Relaxed structures: Pt5S4Se6

One point defect at a time was put into Pt5S4Se6: Se-on-Pt antisite (site 2 of 5); Li interstitial. The perfect cell has 60 atoms. Its lattice was held, and the atoms relaxed.

Pt5S4Se6 (P3m1), relaxed in rVV10:
{"group": "P3m1", "cell": {"a": 3.744, "c": 25.507}, "sites": [["Pt", "1a", 0, 0, 0.2063], ["Pt", "1a", 0, 0, 0.4039], ["Pt", "1a", 0, 0, 0.6014], ["Pt", "1a", 0, 0, 0.7987], ["Pt", "1a", 0, 0, 0.9963], ["S", "1b", "1/3", "2/3", 0.2538], ["S", "1b", "1/3", "2/3", 0.4514], ["S", "1b", "1/3", "2/3", 0.6488], ["S", "1b", "1/3", "2/3", 0.8461], ["Se", "1b", "1/3", "2/3", 0.0497], ["Se", "1c", "2/3", "1/3", 0.1537], ["Se", "1c", "2/3", "1/3", 0.3515], ["Se", "1c", "2/3", "1/3", 0.549], ["Se", "1c", "2/3", "1/3", 0.7463], ["Se", "1c", "2/3", "1/3", 0.9431]]}

Pt5S4Se6 (P3m1), relaxed in r2SCAN+rVV10:
{"group": "P3m1", "cell": {"a": 3.657, "c": 26.054}, "sites": [["Pt", "1a", 0, 0, 0.0044], ["Pt", "1a", 0, 0, 0.2017], ["Pt", "1a", 0, 0, 0.3988], ["Pt", "1a", 0, 0, 0.5959], ["Pt", "1a", 0, 0, 0.7931], ["S", "1b", "1/3", "2/3", 0.1559], ["S", "1b", "1/3", "2/3", 0.3529], ["S", "1b", "1/3", "2/3", 0.5501], ["S", "1b", "1/3", "2/3", 0.7472], ["Se", "1b", "1/3", "2/3", 0.9529], ["Se", "1c", "2/3", "1/3", 0.0556], ["Se", "1c", "2/3", "1/3", 0.2522], ["Se", "1c", "2/3", "1/3", 0.4493], ["Se", "1c", "2/3", "1/3", 0.6464], ["Se", "1c", "2/3", "1/3", 0.8437]]}

A neutral Se-on-Pt antisite (site 2 of 5) in Pt5S4Se6 (P3m1), 60-atom cell, relaxed in r2SCAN+D3(BJ):
{"group": "P3m1", "cell": {"a": 7.313, "c": 25.882}, "sites": [["Pt", "1a", 0, 0, 0.4059], ["Pt", "1a", 0, 0, 0.6019], ["Pt", "1a", 0, 0, 0.7979], ["Pt", "1a", 0, 0, 0.994], ["Pt", "3d", 0, 0.5, 0.7978], ["Pt", "3d", 0.0003, 0.5002, 0.9937], ["Pt", "3d", 0.0014, 0.5007, 0.2067], ["Pt", "3d", 0.5, 0, 0.6018], ["Pt", "3d", 0.5002, 0.0004, 0.4062], ["S", "1c", "2/3", "1/3", 0.2527], ["S", "1c", "2/3", "1/3", 0.4524], ["S", "1c", "2/3", "1/3", 0.6478], ["S", "1c", "2/3", "1/3", 0.8438], ["S", "3d", 0.1667, 0.3333, 0.6478], ["S", "3d", 0.1667, 0.3335, 0.8438], ["S", "3d", 0.1668, 0.3335, 0.4519], ["S", "3d", 0.1782, 0.3565, 0.2563], ["Se", "1a", 0, 0, 0.2074], ["Se", "1b", "1/3", "2/3", 0.1552], ["Se", "1b", "1/3", "2/3", 0.3554], ["Se", "1b", "1/3", "2/3", 0.5512], ["Se", "1b", "1/3", "2/3", 0.7471], ["Se", "1b", "1/3", "2/3", 0.9423], ["Se", "1c", "2/3", "1/3", 0.0456], ["Se", "3d", 0.1671, 0.3341, 0.0455], ["Se", "3d", 0.3331, 0.1665, 0.9425], ["Se", "3d", 0.3333, 0.1666, 0.7471], ["Se", "3d", 0.3334, 0.1667, 0.5511], ["Se", "3d", 0.3336, 0.1668, 0.3552], ["Se", "3d", 0.3429, 0.1715, 0.1524]]}

A neutral Se-on-Pt antisite (site 2 of 5) in Pt5S4Se6 (P3m1), 60-atom cell, relaxed in rVV10:
{"group": "P3m1", "cell": {"a": 7.488, "c": 25.507}, "sites": [["Pt", "1a", 0, 0, 0.4053], ["Pt", "1a", 0, 0, 0.6017], ["Pt", "1a", 0, 0, 0.7982], ["Pt", "1a", 0, 0, 0.995], ["Pt", "3d", 0, 0.5, 0.7981], ["Pt", "3d", 0.0005, 0.5002, 0.9946], ["Pt", "3d", 0.0015, 0.5008, 0.2065], ["Pt", "3d", 0.5, 0, 0.6017], ["Pt", "3d", 0.5003, 0.0006, 0.4056], ["S", "1c", "2/3", "1/3", 0.2542], ["S", "1c", "2/3", "1/3", 0.4533], ["S", "1c", "2/3", "1/3", 0.6491], ["S", "1c", "2/3", "1/3", 0.8455], ["S", "3d", 0.1666, 0.3333, 0.6491], ["S", "3d", 0.1668, 0.3337, 0.8455], ["S", "3d", 0.1669, 0.3337, 0.4526], ["S", "3d", 0.1784, 0.3568, 0.2576], ["Se", "1a", 0, 0, 0.2073], ["Se", "1b", "1/3", "2/3", 0.1532], ["Se", "1b", "1/3", "2/3", 0.353], ["Se", "1b", "1/3", "2/3", 0.5494], ["Se", "1b", "1/3", "2/3", 0.7457], ["Se", "1b", "1/3", "2/3", 0.9415], ["Se", "1c", "2/3", "1/3", 0.0484], ["Se", "3d", 0.1671, 0.3342, 0.0481], ["Se", "3d", 0.3332, 0.1666, 0.7458], ["Se", "3d", 0.3332, 0.1666, 0.9417], ["Se", "3d", 0.3335, 0.1667, 0.5494], ["Se", "3d", 0.3338, 0.1669, 0.3529], ["Se", "3d", 0.3443, 0.1722, 0.1505]]}

A neutral Se-on-Pt antisite (site 2 of 5) in Pt5S4Se6 (P3m1), 60-atom cell, relaxed in r2SCAN+rVV10:
{"group": "P3m1", "cell": {"a": 7.314, "c": 26.054}, "sites": [["Pt", "1a", 0, 0, 0.406], ["Pt", "1a", 0, 0, 0.6018], ["Pt", "1a", 0, 0, 0.7978], ["Pt", "1a", 0, 0, 0.994], ["Pt", "3d", 0, 0.5, 0.7977], ["Pt", "3d", 0.0003, 0.5001, 0.9937], ["Pt", "3d", 0.0014, 0.5007, 0.2067], ["Pt", "3d", 0.5, 0, 0.6018], ["Pt", "3d", 0.5002, 0.0004, 0.4063], ["S", "1c", "2/3", "1/3", 0.2525], ["S", "1c", "2/3", "1/3", 0.4522], ["S", "1c", "2/3", "1/3", 0.6476], ["S", "1c", "2/3", "1/3", 0.8436], ["S", "3d", 0.1667, 0.3333, 0.6476], ["S", "3d", 0.1667, 0.3335, 0.8436], ["S", "3d", 0.1667, 0.3335, 0.4518], ["S", "3d", 0.1783, 0.3565, 0.2561], ["Se", "1a", 0, 0, 0.2074], ["Se", "1b", "1/3", "2/3", 0.1555], ["Se", "1b", "1/3", "2/3", 0.3557], ["Se", "1b", "1/3", "2/3", 0.5514], ["Se", "1b", "1/3", "2/3", 0.7473], ["Se", "1b", "1/3", "2/3", 0.9425], ["Se", "1c", "2/3", "1/3", 0.0453], ["Se", "3d", 0.1671, 0.3341, 0.0453], ["Se", "3d", 0.3331, 0.1665, 0.9427], ["Se", "3d", 0.3333, 0.1666, 0.7473], ["Se", "3d", 0.3333, 0.1667, 0.5513], ["Se", "3d", 0.3336, 0.1668, 0.3555], ["Se", "3d", 0.3433, 0.1716, 0.1526]]}

A neutral Li interstitial in Pt5S4Se6 (P3m1), 60-atom cell, relaxed in r2SCAN+D3(BJ):
61
Lattice="7.3131 0 0 -3.6565 6.3333 0 0 0 25.8822" pbc="T T T"
Se 0.029 2.095 1.135
Se 3.688 2.095 1.135
Se -1.798 5.259 1.135
Se 1.859 5.261 1.133
Se 1.859 1.038 3.84
Se 5.515 1.02 3.824
Se 0.046 4.214 3.824
Se 3.671 4.214 3.824
Pt -1.798 3.149 5.106
Pt 1.859 3.163 5.159
Pt -3.638 6.309 5.159
Pt 0.042 6.309 5.159
S 0.03 2.094 6.353
S 3.687 2.094 6.353
S -1.798 5.26 6.353
S 1.858 5.261 6.37
Li -1.798 3.149 7.759
Se 1.858 1.038 9.263
Se 5.514 1.008 9.284
Se 0.056 4.22 9.284
Se 3.66 4.22 9.284
Pt -1.799 3.149 10.615
Pt 1.858 3.136 10.612
Pt -3.616 6.322 10.612
Pt 0.018 6.322 10.612
S 0.035 2.091 11.796
S 3.681 2.091 11.796
S -1.799 5.266 11.796
S 1.858 5.26 11.81
Se 1.858 1.038 14.31
Se 5.514 1.039 14.311
Se 0.029 4.204 14.311
Se 3.687 4.204 14.311
Pt -1.799 3.149 15.625
Pt 1.858 3.149 15.623
Pt -3.627 6.316 15.623
Pt 0.03 6.316 15.623
S 0.031 2.093 16.813
S 3.685 2.093 16.813
S -1.799 5.262 16.813
S 1.858 5.26 16.812
Se 1.858 1.038 19.338
Se 5.515 1.038 19.338
Se 0.03 4.205 19.338
Se 3.687 4.205 19.338
Pt -1.798 3.149 20.65
Pt 1.858 3.149 20.65
Pt -3.626 6.316 20.65
Pt 0.03 6.316 20.65
S 0.03 2.094 21.839
S 3.687 2.094 21.839
S -1.798 5.26 21.839
S 1.858 5.261 21.839
Se 1.859 1.038 24.35
Se 5.515 1.038 24.35
Se 0.031 4.206 24.35
Se 3.686 4.206 24.35
Pt -1.798 3.15 25.679
Pt 1.859 3.149 25.681
Pt -3.626 6.316 25.681
Pt 0.03 6.316 25.681

A neutral Li interstitial in Pt5S4Se6 (P3m1), 60-atom cell, relaxed in rVV10:
61
Lattice="7.4884 0 0 -3.7442 6.4852 0 0 0 25.5069" pbc="T T T"
Se 0.029 2.144 1.177
Se 3.774 2.144 1.177
Se -1.842 5.385 1.177
Se 1.902 5.386 1.174
Se 5.646 1.042 3.734
Se 1.902 1.063 3.747
Se 0.048 4.316 3.734
Se 3.756 4.316 3.734
Pt -1.842 3.224 5.03
Pt 1.902 3.238 5.092
Pt -3.726 6.46 5.092
Pt 0.042 6.46 5.092
S 0.036 2.14 6.304
S 3.768 2.14 6.304
S -1.842 5.393 6.304
S 1.902 5.386 6.324
Li -1.837 3.227 7.643
Se 5.648 1.02 9.086
Se 1.904 1.064 9.057
Se 0.069 4.328 9.086
Se 3.738 4.328 9.086
Pt -1.841 3.225 10.432
Pt 1.904 3.212 10.432
Pt -3.701 6.475 10.433
Pt 0.02 6.475 10.432
S 0.038 2.141 11.633
S 3.77 2.141 11.633
S -1.841 5.394 11.633
S 1.904 5.387 11.657
Se 1.904 1.064 14.065
Se 5.648 1.064 14.065
Se 0.031 4.306 14.065
Se 3.776 4.306 14.065
Pt -1.841 3.225 15.402
Pt 1.904 3.226 15.4
Pt -3.713 6.468 15.4
Pt 0.032 6.468 15.4
S 0.033 2.144 16.607
S 3.775 2.144 16.607
S -1.841 5.388 16.607
S 1.904 5.387 16.607
Se 1.903 1.063 19.025
Se 5.647 1.063 19.025
Se 0.031 4.306 19.025
Se 3.775 4.306 19.025
Pt -1.842 3.225 20.358
Pt 1.903 3.225 20.358
Pt -3.714 6.467 20.358
Pt 0.031 6.467 20.358
S 0.031 2.144 21.565
S 3.775 2.144 21.565
S -1.842 5.387 21.565
S 1.903 5.386 21.565
Se 1.902 1.063 23.968
Se 5.646 1.062 23.969
Se 0.03 4.305 23.969
Se 3.774 4.305 23.969
Pt -1.842 3.224 25.323
Pt 1.902 3.223 25.324
Pt -3.714 6.467 25.324
Pt 0.029 6.467 25.324

A neutral Li interstitial in Pt5S4Se6 (P3m1), 60-atom cell, relaxed in r2SCAN+rVV10:
{"group": "P3m1", "cell": {"a": 7.314, "c": 26.054}, "sites": [["Li", "1a", 0, 0, 0.2997], ["Pt", "1a", 0, 0, 0.1971], ["Pt", "1a", 0, 0, 0.4107], ["Pt", "1a", 0, 0, 0.6038], ["Pt", "1a", 0, 0, 0.7977], ["Pt", "1a", 0, 0, 0.9919], ["Pt", "3d", 0, 0.5, 0.7977], ["Pt", "3d", 0, 0.5, 0.6037], ["Pt", "3d", 0.0024, 0.5012, 0.4105], ["Pt", "3d", 0.5, 0, 0.992], ["Pt", "3d", 0.5013, 0.0025, 0.1991], ["S", "1c", "2/3", "1/3", 0.2456], ["S", "1c", "2/3", "1/3", 0.4565], ["S", "1c", "2/3", "1/3", 0.6494], ["S", "1c", "2/3", "1/3", 0.8434], ["S", "3d", 0.1665, 0.3329, 0.245], ["S", "3d", 0.1667, 0.3333, 0.8434], ["S", "3d", 0.1669, 0.3337, 0.6495], ["S", "3d", 0.1671, 0.3341, 0.4561], ["Se", "1b", "1/3", "2/3", 0.1485], ["Se", "1b", "1/3", "2/3", 0.3586], ["Se", "1b", "1/3", "2/3", 0.5532], ["Se", "1b", "1/3", "2/3", 0.7472], ["Se", "1b", "1/3", "2/3", 0.9409], ["Se", "1c", "2/3", "1/3", 0.0433], ["Se", "3d", 0.1665, 0.333, 0.0434], ["Se", "3d", 0.3331, 0.1665, 0.5533], ["Se", "3d", 0.3334, 0.1667, 0.7472], ["Se", "3d", 0.3336, 0.1668, 0.9408], ["Se", "3d", 0.3361, 0.168, 0.1477], ["Se", "3d", 0.3376, 0.1688, 0.3595]]}
